Computed properties of Cu2HgIn2S5 (Cm)

The starting structure is a calculated one, made by putting other elements into a structure from the Materials Project or the Crystallography Open Database and relaxing it with the learned potential PET-OMat.

Structure relaxed by r2SCAN in our DFT code. Also run on that structure: the hybrid HSE06 (our DFT code). Relaxed separately: PBEsol (our DFT code).

Computing times, on virtual CPUs of a shared AMD EPYC server
Method | k-points | One run
r2SCAN (our DFT code) | 6×5×6 | 2.5 min on 1 CPU
r2SCAN (VASP) | 6×5×6 | not given
PBEsol (our DFT code) | 6×5×6 | 1.8 min on 1 CPU
TM (VASP) | 6×5×6 | not given
r2SCAN+rVV10 (our DFT code) | 6×5×6 | 74 s on 1 CPU
HISS (our DFT code) | 4×3×4 | 1.8 min on 2 CPUs
HSE06 (our DFT code) | 4×3×4 | 1.7 min on 2 CPUs
One run is the wall time to compute the 10-atom cell from scratch, at fixed geometry with those k-points, plus any analysis of its bands, orbitals and charges, which differs between methods. Semilocal runs correct the energies, forces and stresses of HISS (our DFT code) and HSE06 (our DFT code) for a coarse k-mesh, and a single run's time leaves them out.

Spin-orbit coupling is left out of the properties listed below, though the crystal holds Hg. The formation energy's elemental references include the S8 molecule. The HSE06 k-mesh is coarse, which can put its gap about 0.1 eV off.

{"space_group": "Cm (No. 8)", "abc_angstrom": [20.692, 3.967, 5.593], "angles": [90, 105.4, 90], "sites": [["S", "2a", 0.0949, 0, 0.3348], ["S", "2a", 0.286, 0, 0.5287], ["S", "2a", 0.5, 0, 0.7962], ["S", "2a", 0.6942, 0, 0.9844], ["S", "2a", 0.9016, 0, 0.1244], ["Cu", "2a", 0.0003, 0, 0.0027], ["Cu", "2a", 0.1907, 0, 0.197], ["In", "2a", 0.5952, 0, 0.608], ["In", "2a", 0.7927, 0, 0.8096], ["Hg", "2a", 0.4033, 0, 0.4188]]}

At 0 K, PBEsol finds no imaginary vibration at the zone centre.

Property | r2SCAN | HSE06 | PBEsol
Band gap (eV) | 0.00 | 0.76 | 0.00
Formation energy (eV/atom) | −0.566 | n/a | −0.449
Volume per atom (Å³) | 22.13 | n/a | 21.62
Bulk modulus (GPa) | n/a | n/a | 72
Harmonic-mean electron mass (m_e) | n/a | 0.117 | n/a

It has no band gap in r2SCAN. The hybrid HISS in our DFT code disagrees on the band gap, giving 1.22 eV.